Relaxed structures: In2PSb

The amount of Sn in In2PSb was varied, by putting it in place of one In atom in cells of 32, 16 and 8 atoms. In each cell the atoms and the lattice relaxed.

Sn substituting for In in In2PSb (P-4m2), 6.25% Sn, relaxed in PBE (VASP):
{"group": "Fmm2", "cell": {"a": 17.819, "b": 17.898, "c": 12.621}, "sites": [["In", "4a", 0, 0, 0.7626], ["In", "8b", 0.25, 0.25, 0.2621], ["In", "8c", 0, 0.2487, 0.7624], ["In", "8d", 0.249, 0, 0.7653], ["In", "16e", 0.1239, 0.1263, 0.9873], ["In", "16e", 0.1261, 0.1245, 0.4874], ["P", "8c", 0, 0.1244, 0.8744], ["P", "8c", 0, 0.1255, 0.3742], ["P", "16e", 0.2492, 0.1251, 0.8753], ["Sb", "8d", 0.1253, 0, 0.6249], ["Sb", "8d", 0.1264, 0, 0.1247], ["Sb", "16e", 0.1246, 0.2495, 0.6248], ["Sn", "4a", 0, 0, 0.2624]]}

Sn substituting for In in In2PSb (P-4m2), 12.5% Sn, relaxed in PBE (VASP):
16
Lattice="0 8.9092 0 -9.0023 0 0 4.5012 4.4546 6.3196" pbc="T T T"
P -8.986 4.455 0.004
P -4.518 4.455 0.004
In -4.477 2.207 1.419
In -0.024 2.207 1.419
In -4.477 6.702 1.419
In -0.024 6.702 1.419
Sb -6.752 2.264 3.135
Sb -6.752 6.645 3.135
Sb -2.251 6.683 3.163
Sb -2.251 11.135 3.163
In -2.251 4.455 4.898
In -2.251 8.909 4.903
Sn 2.251 8.909 4.901
In 2.251 4.455 4.957
P -4.489 4.455 6.31
P -0.012 4.455 6.31

Sn substituting for In in In2PSb (P-4m2), 25% Sn, relaxed in PBE (VASP):
8
Lattice="-4.6838 4.4002 0 -4.6838 -4.4002 0 4.6838 0 6.182" pbc="T T T"
In -4.684 -2.2 1.399
In -4.684 2.2 1.399
Sb -2.342 -2.18 3.049
Sb -2.342 2.18 3.049
In -2.342 0 4.89
Sn 2.342 0 4.861
P -4.664 0 6.131
P -0.019 0 6.131
